Computed properties of Cr3Pb3STe5 (Cm)

This crystal was derived from Sn3Ge3STe5 (Cm; itself made from GeTe by substitution) by replacing Ge by Pb, then replacing Sn by Cr.

VASP relaxed the cell in r2SCAN, with PBE PAW potentials (S, Cr, Te, Pb_d), a 450 eV cutoff, Gaussian smearing of 0.1 eV. A copy was also relaxed with PBEsol (VASP) and the machine-learned potential PET-OMat-S.

Computing times, on virtual CPUs of a shared Intel Xeon server
Method | k-points | One run
r2SCAN (VASP) | 7×5×7 | 13 min on 16 CPUs
PBEsol (VASP) | 7×5×7 | 6.4 min on 16 CPUs
TASK (VASP) | 7×5×7 | 7.8 min on 16 CPUs
HSE06 (VASP) | 4×3×4 | 3.7 h on 16 CPUs
PET-OMat-S | n/a | under 1 s on 1 CPU
One run is the wall time to compute the 12-atom cell from scratch, at fixed geometry with those k-points, plus any analysis of its bands, orbitals and charges, which differs between methods.

The formation energy's elemental references include the S8 molecule. The spins were started parallel, and another order may lie lower.

The crystal is monoclinic (Cm). Its primitive cell in POSCAR format:
Cr3Pb3STe5
1.0
-4.2295 0 0
0 2.6306 7.3249
2.1147 8.3092 -7.0397
S Pb Cr Te
1 3 3 5
Direct
0.8987 0.1705 0.7974
0.4807 0.4418 0.9613
0.6584 0.9647 0.3168
0.8426 0.4943 0.6852
0.9902 0.0458 0.9804
0.1709 0.4859 0.3418
0.3385 0.9882 0.677
0.0828 0.6756 0.1656
0.5803 0.2396 0.1607
0.7555 0.7393 0.5109
0.2493 0.2519 0.4985
0.4312 0.8134 0.8624

Formation energy (eV/atom): r2SCAN gives −0.379, PBEsol gives −0.083, PET-OMat-S gives −0.160
Spin moment per atom (μB): r2SCAN gives 1.00, PBEsol gives 0.99
Volume per atom (Å³): r2SCAN gives 27.98, PBEsol gives 26.20, PET-OMat-S gives 28.47
Bulk modulus (GPa): PET-OMat-S gives 30

It has no band gap in r2SCAN, and the states at the Fermi level are mainly Cr d.

At 0 K, PET-OMat-S finds no imaginary vibration in a supercell of 24 atoms.